Relaxed structures: Ge

Films of Ge with (0001) faces were cut to different thicknesses. Hydrogen caps every broken bond. The in-plane lattice was held at the bulk's, and all atoms relaxed.

The (0001) surface of Ge (P63/mmc), 6.6 Å film, hydrogen-capped, relaxed in PBEsol (VASP):
6
Lattice="4.0079 0 0 -2.004 3.471 0 0 0 20.2224" pbc="T T F"
H 2.004 1.157 6.564
Ge 2.004 1.157 8.115
Ge 0 0 8.894
Ge 0 0 11.329
Ge 0 2.314 12.108
H 0 2.314 13.658

The (0001) surface of Ge (P63/mmc), 13.2 Å film, hydrogen-capped, relaxed in PBEsol (VASP):
10
Lattice="4.0079 0 0 -2.004 3.471 0 0 0 26.8031" pbc="T T F"
H 2.004 1.157 6.574
Ge 2.004 1.157 8.126
Ge 0 0 8.906
Ge 0 0 11.348
Ge 0 2.314 12.167
Ge 0 2.314 14.636
Ge 0 0 15.455
Ge 0 0 17.897
Ge 2.004 1.157 18.677
H 2.004 1.157 20.229
